Relaxed structures: Ta2Mo3CrC6

One point defect at a time was put into Ta2Mo3CrC6: Mo vacancy (site 2 of 3); Ta vacancy (site 1 of 2); C interstitial. The perfect cell has 48 atoms. Its lattice was held, and the atoms relaxed.

Ta2Mo3CrC6 (P3m1), relaxed in r2SCAN:
{"group": "P3m1", "cell": {"a": 2.929, "c": 16.778}, "sites": [["C", "1b", "1/3", "2/3", 0.0876], ["C", "1b", "1/3", "2/3", 0.2649], ["C", "1b", "1/3", "2/3", 0.4118], ["C", "1b", "1/3", "2/3", 0.5789], ["C", "1b", "1/3", "2/3", 0.7456], ["C", "1b", "1/3", "2/3", 0.9112], ["Cr", "1a", 0, 0, 0.336], ["Mo", "1a", 0, 0, 0.495], ["Mo", "1a", 0, 0, 0.6629], ["Mo", "1a", 0, 0, 0.8307], ["Ta", "1a", 0, 0, 0.0017], ["Ta", "1a", 0, 0, 0.1738]]}

Ta2Mo3CrC6 (P3m1), relaxed in PBEsol:
{"group": "P3m1", "cell": {"a": 2.909, "c": 16.724}, "sites": [["C", "1b", "1/3", "2/3", 0.0876], ["C", "1b", "1/3", "2/3", 0.2649], ["C", "1b", "1/3", "2/3", 0.4117], ["C", "1b", "1/3", "2/3", 0.579], ["C", "1b", "1/3", "2/3", 0.7457], ["C", "1b", "1/3", "2/3", 0.911], ["Cr", "1a", 0, 0, 0.3363], ["Mo", "1a", 0, 0, 0.4951], ["Mo", "1a", 0, 0, 0.6628], ["Mo", "1a", 0, 0, 0.8304], ["Ta", "1a", 0, 0, 0.0015], ["Ta", "1a", 0, 0, 0.1739]]}

Ta2Mo3CrC6 (P3m1), relaxed in r2SCAN+SOC:
{"group": "P3m1", "cell": {"a": 2.929, "c": 16.772}, "sites": [["C", "1b", "1/3", "2/3", 0.0887], ["C", "1b", "1/3", "2/3", 0.2543], ["C", "1b", "1/3", "2/3", 0.4211], ["C", "1b", "1/3", "2/3", 0.5883], ["C", "1b", "1/3", "2/3", 0.7352], ["C", "1b", "1/3", "2/3", 0.9124], ["Cr", "1a", 0, 0, 0.6641], ["Mo", "1a", 0, 0, 0.1692], ["Mo", "1a", 0, 0, 0.3371], ["Mo", "1a", 0, 0, 0.5051], ["Ta", "1a", 0, 0, 0.8263], ["Ta", "1a", 0, 0, 0.9982]]}

A neutral Mo vacancy (site 2 of 3) in Ta2Mo3CrC6 (P3m1), 48-atom cell, relaxed in r2SCAN:
{"group": "P3m1", "cell": {"a": 5.859, "c": 16.778}, "sites": [["C", "1c", "2/3", "1/3", 0.0867], ["C", "1c", "2/3", "1/3", 0.2574], ["C", "1c", "2/3", "1/3", 0.4188], ["C", "1c", "2/3", "1/3", 0.5906], ["C", "1c", "2/3", "1/3", 0.7347], ["C", "1c", "2/3", "1/3", 0.9133], ["C", "3d", 0.166, 0.3319, 0.586], ["C", "3d", 0.166, 0.332, 0.7346], ["C", "3d", 0.1661, 0.3322, 0.9129], ["C", "3d", 0.1664, 0.3329, 0.0911], ["C", "3d", 0.1759, 0.3519, 0.4232], ["C", "3d", 0.1765, 0.3529, 0.2518], ["Cr", "1a", 0, 0, 0.6616], ["Cr", "3d", 0.5004, 0.0009, 0.6634], ["Mo", "1a", 0, 0, 0.1766], ["Mo", "1a", 0, 0, 0.498], ["Mo", "3d", 0.0106, 0.5053, 0.3369], ["Mo", "3d", 0.5002, 0.0003, 0.5038], ["Mo", "3d", 0.5006, 0.0012, 0.1703], ["Ta", "1a", 0, 0, 0.0006], ["Ta", "1a", 0, 0, 0.8265], ["Ta", "3d", 0.0001, 0.5001, 0.8265], ["Ta", "3d", 0.0003, 0.5002, 0.9989]]}

A neutral Mo vacancy (site 2 of 3) in Ta2Mo3CrC6 (P3m1), 48-atom cell, relaxed in PBEsol:
{"group": "P3m1", "cell": {"a": 5.817, "c": 16.724}, "sites": [["C", "1c", "2/3", "1/3", 0.0871], ["C", "1c", "2/3", "1/3", 0.2569], ["C", "1c", "2/3", "1/3", 0.4189], ["C", "1c", "2/3", "1/3", 0.5903], ["C", "1c", "2/3", "1/3", 0.7347], ["C", "1c", "2/3", "1/3", 0.9133], ["C", "3d", 0.1659, 0.3318, 0.5862], ["C", "3d", 0.166, 0.332, 0.7347], ["C", "3d", 0.1661, 0.3323, 0.9129], ["C", "3d", 0.1662, 0.3324, 0.0911], ["C", "3d", 0.1759, 0.3519, 0.4229], ["C", "3d", 0.1763, 0.3527, 0.252], ["Cr", "1a", 0, 0, 0.6615], ["Cr", "3d", 0.5004, 0.0007, 0.6631], ["Mo", "1a", 0, 0, 0.1764], ["Mo", "1a", 0, 0, 0.4983], ["Mo", "3d", 0.0092, 0.5046, 0.337], ["Mo", "3d", 0.5003, 0.0005, 0.5037], ["Mo", "3d", 0.5006, 0.0013, 0.1705], ["Ta", "1a", 0, 0, 0.0006], ["Ta", "1a", 0, 0, 0.8262], ["Ta", "3d", 0.0001, 0.5001, 0.8263], ["Ta", "3d", 0.0004, 0.5002, 0.9991]]}

A neutral Mo vacancy (site 2 of 3) in Ta2Mo3CrC6 (P3m1), 48-atom cell, relaxed in r2SCAN+SOC:
{"group": "P3m1", "cell": {"a": 5.858, "c": 16.772}, "sites": [["C", "1c", "2/3", "1/3", 0.0865], ["C", "1c", "2/3", "1/3", 0.2573], ["C", "1c", "2/3", "1/3", 0.4188], ["C", "1c", "2/3", "1/3", 0.5906], ["C", "1c", "2/3", "1/3", 0.7349], ["C", "1c", "2/3", "1/3", 0.9133], ["C", "3d", 0.166, 0.3319, 0.5861], ["C", "3d", 0.166, 0.332, 0.7348], ["C", "3d", 0.1661, 0.3322, 0.9129], ["C", "3d", 0.1664, 0.3329, 0.0909], ["C", "3d", 0.1759, 0.3518, 0.4232], ["C", "3d", 0.1764, 0.3529, 0.2518], ["Cr", "1a", 0, 0, 0.6617], ["Cr", "3d", 0.5004, 0.0009, 0.6635], ["Mo", "1a", 0, 0, 0.1764], ["Mo", "1a", 0, 0, 0.498], ["Mo", "3d", 0.0106, 0.5053, 0.3369], ["Mo", "3d", 0.5002, 0.0003, 0.5038], ["Mo", "3d", 0.5006, 0.0011, 0.1702], ["Ta", "1a", 0, 0, 0.0005], ["Ta", "1a", 0, 0, 0.8265], ["Ta", "3d", 0.0001, 0.5, 0.8265], ["Ta", "3d", 0.0003, 0.5001, 0.9988]]}

A neutral Ta vacancy (site 1 of 2) in Ta2Mo3CrC6 (P3m1), 48-atom cell, relaxed in r2SCAN:
{"group": "P3m1", "cell": {"a": 5.859, "c": 16.778}, "sites": [["C", "1c", "2/3", "1/3", 0.0863], ["C", "1c", "2/3", "1/3", 0.2558], ["C", "1c", "2/3", "1/3", 0.4205], ["C", "1c", "2/3", "1/3", 0.5886], ["C", "1c", "2/3", "1/3", 0.7342], ["C", "1c", "2/3", "1/3", 0.9143], ["C", "3d", 0.1648, 0.3297, 0.7373], ["C", "3d", 0.166, 0.332, 0.2526], ["C", "3d", 0.1661, 0.3322, 0.4207], ["C", "3d", 0.1667, 0.3333, 0.5888], ["C", "3d", 0.1751, 0.3502, 0.0893], ["C", "3d", 0.1772, 0.3544, 0.9104], ["Cr", "1a", 0, 0, 0.6667], ["Cr", "3d", 0.0008, 0.5004, 0.6649], ["Mo", "1a", 0, 0, 0.1639], ["Mo", "1a", 0, 0, 0.3354], ["Mo", "1a", 0, 0, 0.5052], ["Mo", "3d", 0.5, 0.0001, 0.505], ["Mo", "3d", 0.5001, 0.0001, 0.3363], ["Mo", "3d", 0.5007, 0.0014, 0.1678], ["Ta", "1a", 0, 0, 0.8371], ["Ta", "3d", 0.0127, 0.5063, 0.998], ["Ta", "3d", 0.5015, 0.0029, 0.8268]]}

A neutral Ta vacancy (site 1 of 2) in Ta2Mo3CrC6 (P3m1), 48-atom cell, relaxed in PBEsol:
{"group": "P3m1", "cell": {"a": 5.817, "c": 16.724}, "sites": [["C", "1c", "2/3", "1/3", 0.0867], ["C", "1c", "2/3", "1/3", 0.2556], ["C", "1c", "2/3", "1/3", 0.4205], ["C", "1c", "2/3", "1/3", 0.5887], ["C", "1c", "2/3", "1/3", 0.7343], ["C", "1c", "2/3", "1/3", 0.9141], ["C", "3d", 0.1647, 0.3295, 0.7372], ["C", "3d", 0.1659, 0.3318, 0.2526], ["C", "3d", 0.1662, 0.3323, 0.4207], ["C", "3d", 0.1667, 0.3333, 0.5888], ["C", "3d", 0.1749, 0.3499, 0.0894], ["C", "3d", 0.177, 0.354, 0.9109], ["Cr", "1a", 0, 0, 0.6661], ["Cr", "3d", 0.0006, 0.5003, 0.6645], ["Mo", "1a", 0, 0, 0.1644], ["Mo", "1a", 0, 0, 0.3355], ["Mo", "1a", 0, 0, 0.5051], ["Mo", "3d", 0.5, 0, 0.3364], ["Mo", "3d", 0.5, 0, 0.5048], ["Mo", "3d", 0.5007, 0.0015, 0.1682], ["Ta", "1a", 0, 0, 0.8355], ["Ta", "3d", 0.0111, 0.5055, 0.9982], ["Ta", "3d", 0.5012, 0.0023, 0.8266]]}

A neutral Ta vacancy (site 1 of 2) in Ta2Mo3CrC6 (P3m1), 48-atom cell, relaxed in r2SCAN+SOC:
{"group": "P3m1", "cell": {"a": 5.858, "c": 16.772}, "sites": [["C", "1c", "2/3", "1/3", 0.0862], ["C", "1c", "2/3", "1/3", 0.2557], ["C", "1c", "2/3", "1/3", 0.4205], ["C", "1c", "2/3", "1/3", 0.5887], ["C", "1c", "2/3", "1/3", 0.7344], ["C", "1c", "2/3", "1/3", 0.9144], ["C", "3d", 0.1648, 0.3296, 0.7374], ["C", "3d", 0.166, 0.332, 0.2525], ["C", "3d", 0.1661, 0.3322, 0.4207], ["C", "3d", 0.1667, 0.3333, 0.5889], ["C", "3d", 0.1751, 0.3502, 0.0891], ["C", "3d", 0.1772, 0.3544, 0.9103], ["Cr", "1a", 0, 0, 0.6668], ["Cr", "3d", 0.0008, 0.5004, 0.6649], ["Mo", "1a", 0, 0, 0.1638], ["Mo", "1a", 0, 0, 0.3353], ["Mo", "1a", 0, 0, 0.5053], ["Mo", "3d", 0.5001, 0.0001, 0.505], ["Mo", "3d", 0.5001, 0.0001, 0.3363], ["Mo", "3d", 0.5007, 0.0014, 0.1677], ["Ta", "1a", 0, 0, 0.8371], ["Ta", "3d", 0.0125, 0.5063, 0.998], ["Ta", "3d", 0.5015, 0.003, 0.8269]]}

A neutral C interstitial in Ta2Mo3CrC6 (P3m1), 48-atom cell, relaxed in r2SCAN:
{"group": "P3m1", "cell": {"a": 5.859, "c": 16.778}, "sites": [["C", "1a", 0, 0, 0.9112], ["C", "1b", "1/3", "2/3", 0.0902], ["C", "1b", "1/3", "2/3", 0.2544], ["C", "1b", "1/3", "2/3", 0.4202], ["C", "1b", "1/3", "2/3", 0.5865], ["C", "1b", "1/3", "2/3", 0.7322], ["C", "1b", "1/3", "2/3", 0.9115], ["C", "3d", 0.3205, 0.1602, 0.9114], ["C", "3d", 0.333, 0.1665, 0.7331], ["C", "3d", 0.3331, 0.1665, 0.5865], ["C", "3d", 0.3332, 0.1666, 0.2545], ["C", "3d", 0.3335, 0.1668, 0.0895], ["C", "3d", 0.3336, 0.1668, 0.4202], ["Cr", "1c", "2/3", "1/3", 0.6614], ["Cr", "3d", 0.1661, 0.3323, 0.661], ["Mo", "1c", "2/3", "1/3", 0.1701], ["Mo", "1c", "2/3", "1/3", 0.3369], ["Mo", "1c", "2/3", "1/3", 0.5037], ["Mo", "3d", 0.1664, 0.3328, 0.1705], ["Mo", "3d", 0.1667, 0.3335, 0.5035], ["Mo", "3d", 0.1667, 0.3335, 0.3369], ["Ta", "1c", "2/3", "1/3", 0.0014], ["Ta", "1c", "2/3", "1/3", 0.8212], ["Ta", "3d", 0.1707, 0.3413, 0.0015], ["Ta", "3d", 0.1708, 0.3416, 0.8213]]}

A neutral C interstitial in Ta2Mo3CrC6 (P3m1), 48-atom cell, relaxed in PBEsol:
{"group": "P3m1", "cell": {"a": 5.817, "c": 16.724}, "sites": [["C", "1a", 0, 0, 0.9112], ["C", "1b", "1/3", "2/3", 0.0903], ["C", "1b", "1/3", "2/3", 0.2544], ["C", "1b", "1/3", "2/3", 0.4202], ["C", "1b", "1/3", "2/3", 0.5865], ["C", "1b", "1/3", "2/3", 0.7322], ["C", "1b", "1/3", "2/3", 0.9115], ["C", "3d", 0.3223, 0.1611, 0.9115], ["C", "3d", 0.3331, 0.1666, 0.5866], ["C", "3d", 0.3331, 0.1666, 0.733], ["C", "3d", 0.3332, 0.1666, 0.2545], ["C", "3d", 0.3335, 0.1668, 0.4202], ["C", "3d", 0.3336, 0.1668, 0.0896], ["Cr", "1c", "2/3", "1/3", 0.6613], ["Cr", "3d", 0.1663, 0.3326, 0.6608], ["Mo", "1c", "2/3", "1/3", 0.1702], ["Mo", "1c", "2/3", "1/3", 0.3369], ["Mo", "1c", "2/3", "1/3", 0.5036], ["Mo", "3d", 0.1665, 0.3329, 0.1707], ["Mo", "3d", 0.1667, 0.3334, 0.5034], ["Mo", "3d", 0.1667, 0.3334, 0.337], ["Ta", "1c", "2/3", "1/3", 0.0011], ["Ta", "1c", "2/3", "1/3", 0.8216], ["Ta", "3d", 0.1702, 0.3404, 0.0015], ["Ta", "3d", 0.1703, 0.3406, 0.8213]]}

A neutral C interstitial in Ta2Mo3CrC6 (P3m1), 48-atom cell, relaxed in r2SCAN+SOC:
{"group": "P3m1", "cell": {"a": 5.858, "c": 16.772}, "sites": [["C", "1a", 0, 0, 0.9112], ["C", "1b", "1/3", "2/3", 0.0901], ["C", "1b", "1/3", "2/3", 0.2544], ["C", "1b", "1/3", "2/3", 0.4202], ["C", "1b", "1/3", "2/3", 0.5866], ["C", "1b", "1/3", "2/3", 0.7323], ["C", "1b", "1/3", "2/3", 0.9115], ["C", "3d", 0.3206, 0.1603, 0.9114], ["C", "3d", 0.333, 0.1665, 0.7332], ["C", "3d", 0.3331, 0.1665, 0.5866], ["C", "3d", 0.3332, 0.1666, 0.2544], ["C", "3d", 0.3335, 0.1667, 0.0893], ["C", "3d", 0.3336, 0.1668, 0.4203], ["Cr", "1c", "2/3", "1/3", 0.6615], ["Cr", "3d", 0.1662, 0.3323, 0.6611], ["Mo", "1c", "2/3", "1/3", 0.17], ["Mo", "1c", "2/3", "1/3", 0.3369], ["Mo", "1c", "2/3", "1/3", 0.5037], ["Mo", "3d", 0.1664, 0.3328, 0.1705], ["Mo", "3d", 0.1667, 0.3335, 0.5036], ["Mo", "3d", 0.1667, 0.3335, 0.3369], ["Ta", "1c", "2/3", "1/3", 0.0013], ["Ta", "1c", "2/3", "1/3", 0.8213], ["Ta", "3d", 0.1706, 0.3413, 0.0014], ["Ta", "3d", 0.1708, 0.3415, 0.8213]]}
